Relaxed structures: Ca2InN

In Ca2InN, one N atom in 8 was replaced by O or S. All runs used one cell of 32 atoms, in which the atoms and the lattice relaxed.

Ca2InN (P21/m), relaxed in PBE:
{"group": "P2_1/m", "cell": {"a": 3.502, "b": 5.012, "c": 10.358, "beta": 99.73}, "sites": [["Ca", "2e", 0.2189, 0.25, 0.4378], ["Ca", "2e", 0.3778, 0.25, 0.7556], ["In", "2e", 0.0398, 0.25, 0.0796], ["N", "2e", 0.1997, 0.75, 0.3994]]}

O substituting for N in Ca2InN (P21/m), 1 in 8, relaxed in PBE:
32
Lattice="6.9958 -0.0002 5.0133 -6.9958 0.0002 5.0133 1.7493 -10.0937 0" pbc="T T T"
In 1.781 -9.283 1.253
Ca 1.755 -5.7 1.253
N 0.048 -4.032 1.253
Ca 1.737 -2.428 1.253
N 1.76 -6.038 3.734
N 5.236 -6.037 3.734
Ca -3.498 -4.408 3.71
Ca -3.496 -7.655 3.751
Ca 3.5 -7.655 3.769
Ca -0.002 -7.642 3.754
N -1.76 -6.037 3.786
Ca 0 -4.392 3.76
Ca 3.498 -4.408 3.81
In -3.494 -0.832 3.766
In -0.005 -0.805 3.761
In 3.502 -0.832 3.753
In -1.75 -9.293 6.267
In 1.705 -9.283 6.267
In 5.262 -9.301 6.267
Ca -1.751 -5.702 6.267
Ca 1.73 -5.7 6.267
Ca 5.264 -5.702 6.267
N 3.498 -4.056 6.267
O -3.498 -4.049 6.267
N -0.046 -4.03 6.267
Ca -1.738 -2.43 6.267
Ca 1.745 -2.445 6.267
Ca 5.252 -2.448 6.267
Ca -0.002 -7.642 8.78
N 1.76 -6.038 8.799
Ca 0 -4.392 8.773
In -0.005 -0.805 8.773

S substituting for N in Ca2InN (P21/m), 1 in 8, relaxed in PBE:
32
Lattice="7.1411 -0.0007 5.0693 -7.1411 0.0007 5.0693 1.7863 -10.1446 0" pbc="T T T"
In 1.577 -9.316 1.267
Ca 1.617 -5.804 1.267
N -0.039 -4.047 1.267
Ca 1.479 -2.257 1.267
Ca 3.571 -7.694 3.74
Ca -3.57 -4.497 3.651
Ca 0.001 -7.701 3.819
N -1.776 -6.099 3.812
N 1.777 -6.096 3.786
N 5.365 -6.1 3.792
Ca 0.001 -4.431 3.802
In -3.549 -0.815 3.813
In -0.014 -0.758 3.807
In 3.592 -0.816 3.791
Ca -3.57 -7.694 3.864
Ca 3.571 -4.497 3.953
In -1.691 -9.357 6.337
In 5.323 -9.364 6.337
In 1.928 -9.294 6.337
Ca -1.624 -5.807 6.337
Ca 1.78 -5.76 6.337
Ca 5.368 -5.764 6.337
N 0.04 -4.059 6.337
N 3.571 -4.127 6.337
S -3.574 -3.922 6.337
Ca 1.848 -2.486 6.337
Ca 5.291 -2.49 6.337
Ca -1.476 -2.274 6.337
Ca 0.001 -7.701 8.854
N 1.777 -6.096 8.887
Ca 0.001 -4.431 8.872
In -0.014 -0.758 8.866
